Relaxed structures: Hf2TiCN2

In Hf2TiCN2, one Ti atom in 4 was replaced by Mn, Zr or Sn. All runs used one cell of 24 atoms, in which the atoms and the lattice relaxed.

Hf2TiCN2 (P-3m1), relaxed in revTPSS (VASP):
{"group": "P-3m1", "cell": {"a": 3.17, "c": 7.687}, "sites": [["C", "1b", 0, 0, 0.5], ["Hf", "2d", "1/3", "2/3", 0.3279], ["N", "2d", "1/3", "2/3", 0.8449], ["Ti", "1a", 0, 0, 0]]}

Mn substituting for Ti in Hf2TiCN2 (P-3m1), 1 in 4, relaxed in PBE (VASP) (doubtful):
{"group": "P-3m1", "cell": {"a": 6.363, "c": 7.66}, "sites": [["C", "1b", 0, 0, 0.5], ["C", "3f", 0, 0.5, 0.5], ["Hf", "2d", "1/3", "2/3", 0.3323], ["Hf", "6i", 0.1652, 0.3304, 0.6771], ["Mn", "1a", 0, 0, 0], ["N", "2d", "1/3", "2/3", 0.8465], ["N", "6i", 0.1687, 0.3374, 0.154], ["Ti", "3e", 0, 0.5, 0]]}

Zr substituting for Ti in Hf2TiCN2 (P-3m1), 1 in 4, relaxed in PBE (VASP):
{"group": "P-3m1", "cell": {"a": 6.407, "c": 7.791}, "sites": [["C", "1b", 0, 0, 0.5], ["C", "3f", 0, 0.5, 0.5], ["Hf", "2d", "1/3", "2/3", 0.3277], ["Hf", "6i", 0.1677, 0.3354, 0.6693], ["N", "2d", "1/3", "2/3", 0.8436], ["N", "6i", 0.1697, 0.3393, 0.1592], ["Ti", "3e", 0, 0.5, 0], ["Zr", "1a", 0, 0, 0]]}

Sn substituting for Ti in Hf2TiCN2 (P-3m1), 1 in 4, relaxed in PBE (VASP):
{"group": "P-3m1", "cell": {"a": 6.44, "c": 7.779}, "sites": [["C", "1b", 0, 0, 0.5], ["C", "3f", 0, 0.5, 0.5], ["Hf", "2d", "1/3", "2/3", 0.3323], ["Hf", "6i", 0.1685, 0.3371, 0.6682], ["N", "2d", "1/3", "2/3", 0.8436], ["N", "6i", 0.17, 0.34, 0.1559], ["Sn", "1a", 0, 0, 0], ["Ti", "3e", 0, 0.5, 0]]}

Sn substituting for Ti in Hf2TiCN2 (P-3m1), 1 in 4, relaxed in revTPSS (VASP):
{"group": "P-3m1", "cell": {"a": 6.404, "c": 7.737}, "sites": [["C", "1b", 0, 0, 0.5], ["C", "3f", 0, 0.5, 0.5], ["Hf", "2d", "1/3", "2/3", 0.3326], ["Hf", "6i", 0.1685, 0.3369, 0.6681], ["N", "2d", "1/3", "2/3", 0.844], ["N", "6i", 0.1694, 0.3388, 0.1559], ["Sn", "1a", 0, 0, 0], ["Ti", "3e", 0, 0.5, 0]]}
